Relaxed structures: PdAuSnBi

Films of PdAuSnBi with (11-20) faces were cut to different thicknesses. Each has the bulk's composition, and bare surfaces. The in-plane lattice was held at the bulk's, and all atoms relaxed.

The (11-20) surface of PdAuSnBi (P3m1), 4.3 Å film, relaxed in r2SCAN:
8
Lattice="5.6541 0 0 0 7.4846 0 0 0 15.1497" pbc="T T F"
Bi 4.331 1.872 6.149
Sn 1.322 5.613 6.239
Pd 0.011 0 7.574
Au 2.817 0 7.574
Pd 0.011 3.742 7.576
Au 2.817 3.742 7.576
Sn 1.322 1.87 8.91
Bi 4.331 5.614 9.001

The (11-20) surface of PdAuSnBi (P3m1), 4.3 Å film, relaxed in PBEsol:
8
Lattice="5.5864 0 0 0 7.4474 0 0 0 15.1497" pbc="T T F"
Bi 4.282 1.859 6.144
Sn 1.305 5.588 6.231
Pd 0.009 0 7.579
Au 2.785 0 7.579
Pd 0.009 3.724 7.571
Au 2.785 3.724 7.571
Sn 1.305 1.865 8.918
Bi 4.282 5.583 9.006

The (11-20) surface of PdAuSnBi (P3m1), 6.4 Å film, relaxed in r2SCAN:
12
Lattice="5.6541 0 0 0 7.4846 0 0 0 17.2995" pbc="T T F"
Bi 4.384 1.276 6.364
Au 2.791 3.627 6.714
Pd 0.01 3.744 6.693
Sn 1.372 6.133 6.726
Pd 5.645 0.088 8.65
Au 2.828 0.195 8.65
Sn 1.191 2.43 8.65
Bi 4.317 5.148 8.65
Au 2.791 3.627 10.586
Pd 0.01 3.744 10.607
Sn 1.372 6.133 10.574
Bi 4.384 1.276 10.935

The (11-20) surface of PdAuSnBi (P3m1), 6.4 Å film, relaxed in PBEsol:
12
Lattice="5.5864 0 0 0 7.4474 0 0 0 17.2995" pbc="T T F"
Bi 4.342 1.26 6.369
Au 2.759 3.605 6.701
Pd 0.001 3.728 6.687
Sn 1.36 6.102 6.735
Pd 5.577 0.087 8.65
Au 2.797 0.213 8.65
Sn 1.177 2.433 8.65
Bi 4.248 5.113 8.65
Au 2.759 3.605 10.599
Pd 0.001 3.728 10.613
Sn 1.36 6.102 10.564
Bi 4.342 1.26 10.93

The (11-20) surface of PdAuSnBi (P3m1), 8.6 Å film, relaxed in r2SCAN:
16
Lattice="5.6541 0 0 0 7.4846 0 0 0 19.4492" pbc="T T F"
Bi 4.263 1.249 6.382
Sn 1.314 6.096 6.592
Pd 0.039 3.634 6.725
Au 2.809 3.684 6.731
Pd 0.02 0.122 8.551
Au 2.8 0.064 8.584
Bi 4.402 5.083 8.655
Sn 1.314 2.521 8.774
Sn 1.314 6.263 10.675
Bi 4.402 1.341 10.794
Au 2.8 3.807 10.866
Pd 0.02 3.864 10.898
Pd 0.039 7.376 12.725
Au 2.809 7.427 12.718
Sn 1.314 2.354 12.857
Bi 4.263 4.991 13.067

The (11-20) surface of PdAuSnBi (P3m1), 8.6 Å film, relaxed in PBEsol:
16
Lattice="5.5864 0 0 0 7.4474 0 0 0 19.4492" pbc="T T F"
Bi 4.305 1.234 6.404
Sn 1.333 6.072 6.626
Au 2.77 3.615 6.709
Pd 0.023 3.673 6.702
Pd 0.014 0.081 8.607
Au 2.769 0.105 8.571
Bi 4.285 5.054 8.652
Sn 1.261 2.507 8.751
Sn 1.261 6.231 10.698
Bi 4.285 1.331 10.797
Pd 0.014 3.805 10.842
Au 2.769 3.829 10.878
Au 2.77 7.338 12.74
Pd 0.023 7.397 12.747
Sn 1.333 2.349 12.823
Bi 4.305 4.958 13.045
